Computed properties of CeIrAs (P63/mmc)

This crystal was modelled from CeNiAs (P63mc; itself made from CePdSb by substitution) by replacing Ni by Ir.

Method
VASP relaxed the cell in PBEsol, with PBE PAW potentials (As, Ce, Ir), a 500 eV cutoff, Gaussian smearing of 0.1 eV. A copy was also relaxed with the machine-learned potential PET-OMat-S.

Computing times, on virtual CPUs of a shared Intel Xeon (Granite Rapids) server
Method | k-points | One run
PBEsol (VASP) | 10×10×5 | not given
MS2 (GPAW) | 10×10×5 | 9.4 min on 4 CPUs
HSE03 (our DFT code) | 6×6×3 | not given
PET-OMat-S | n/a | under 1 s on 1 CPU
One run is the wall time to compute the 6-atom cell from scratch, at fixed geometry with those k-points, plus any analysis of its bands, orbitals and charges, which differs between methods.

Structure
The crystal is hexagonal (P63/mmc). Its primitive cell in POSCAR format:
CeIrAs
1.0
4.254 0 0
-2.127 3.6841 0
0 0 7.555
Ir As Ce
2 2 2
Direct
0.6667 0.3333 0.2531
0.3333 0.6667 0.7531
0.6667 0.3333 0.7531
0.3333 0.6667 0.2531
0 0 0.0031
0 0 0.5031

Stability
At 0 K, PBEsol finds it unstable, with imaginary vibration at the zone centre (down to 90i cm⁻¹).

Properties
Formation energy (eV/atom): PBEsol gives −0.983, PET-OMat-S gives −1.013
Volume per atom (Å³): PBEsol gives 19.73, PET-OMat-S gives 20.56
Bulk modulus (GPa): PBEsol gives 140, PET-OMat-S gives 125
Shear modulus (GPa): PBEsol gives 24, PET-OMat-S gives 19
Highest TO phonon at Γ (cm⁻¹): PBEsol gives 241, PET-OMat-S gives 228

It has no band gap in PBEsol. PBEsol in our DFT code has no result, as its electronic state failed the program's own checks. r2SCAN in our DFT code has no result, as its electronic state failed the program's own checks.